Relaxed structures: Rb2LiInF6

One point defect at a time was put into Rb2LiInF6: Rb vacancy; In vacancy. The perfect cell has 40 atoms. Its lattice was held, and the atoms relaxed.

A neutral Rb vacancy in Rb2LiInF6 (Fm-3m), 40-atom cell, spin-polarized, relaxed in r2SCAN:
{"group": "P-43m", "cell": {"a": 8.382}, "sites": [["F", "12i", 0.0054, 0.2512, 0.7488], ["F", "12i", 0.2451, 0.2451, 0.4977], ["In", "4e", 0.2554, 0.2554, 0.7446], ["Li", "4e", 0.2595, 0.2595, 0.2595], ["Rb", "1a", 0, 0, 0], ["Rb", "3c", 0, 0.5, 0.5], ["Rb", "3d", 0, 0, 0.5]]}

A neutral Rb vacancy in Rb2LiInF6 (Fm-3m), 40-atom cell, spin-polarized, relaxed in PBEsol:
{"group": "P-43m", "cell": {"a": 8.386}, "sites": [["F", "12i", 0.0047, 0.251, 0.749], ["F", "12i", 0.2445, 0.2445, 0.4979], ["In", "4e", 0.2549, 0.2549, 0.7451], ["Li", "4e", 0.2591, 0.2591, 0.2591], ["Rb", "1a", 0, 0, 0], ["Rb", "3c", 0, 0.5, 0.5], ["Rb", "3d", 0, 0, 0.5]]}

A neutral In vacancy in Rb2LiInF6 (Fm-3m), 40-atom cell, spin-polarized, relaxed in r2SCAN:
{"group": "Pm-3m", "cell": {"a": 8.382}, "sites": [["F", "6e", 0, 0, 0.2528], ["F", "6f", 0.226, 0.5, 0.5], ["F", "12h", 0, 0.2487, 0.5], ["In", "3d", 0, 0, 0.5], ["Li", "1a", 0, 0, 0], ["Li", "3c", 0, 0.5, 0.5], ["Rb", "8g", 0.2586, 0.2586, 0.2586]]}

A neutral In vacancy in Rb2LiInF6 (Fm-3m), 40-atom cell, spin-polarized, relaxed in PBEsol:
{"group": "Pm-3m", "cell": {"a": 8.386}, "sites": [["F", "6e", 0, 0, 0.2528], ["F", "6f", 0.2263, 0.5, 0.5], ["F", "12h", 0, 0.2487, 0.5], ["In", "3d", 0, 0, 0.5], ["Li", "1a", 0, 0, 0], ["Li", "3c", 0, 0.5, 0.5], ["Rb", "8g", 0.2604, 0.2604, 0.2604]]}
